Trigonal NbV2MoSe6 from first principles

This crystal was derived from NbV2MoO6 (R3; itself made from V3MoO6 by substitution) by replacing O by Se.

VASP relaxed the cell in PBEsol, with PBE PAW potentials (V_sv, Se, Nb_sv, Mo_sv), a 520 eV cutoff, Gaussian smearing of 0.1 eV.

Computing times, on virtual CPUs of a shared server
Method | k-points | One run
PBEsol (VASP) | 7×7×7 | 3 min on 12 CPUs
r2SCAN (VASP) | 7×7×7 | 6.8 min on 12 CPUs
One run is the wall time to compute the 10-atom cell from scratch, at fixed geometry with those k-points, plus any analysis of its bands, orbitals and charges, which differs between methods.

A machine-learned potential finds that this structure, once disturbed, distorts and gains at least 10 meV per atom. Bulk NbV2MoSe6 was computed with parallel spins. At its relaxed geometry under PBEsol, one antiparallel start ends within 15 meV per magnetic atom, so the true order is left open.

Property | PBEsol

The crystal is trigonal (R3). Its primitive cell in fractional coordinates:
a, b, c = 6.844, 6.844, 6.844 Å; α, β, γ = 53.03°, 53.03°, 53.03°
Se 0.2421 0.9087 0.596
Se 0.596 0.2421 0.9087
Se 0.9087 0.596 0.2421
Se 0.4061 0.7448 0.1015
Se 0.1015 0.4061 0.7448
Se 0.7448 0.1015 0.4061
V 0.8309 0.8309 0.8309
V 0.3306 0.3306 0.3306
Nb 0.6693 0.6693 0.6693
Mo 0.17 0.17 0.17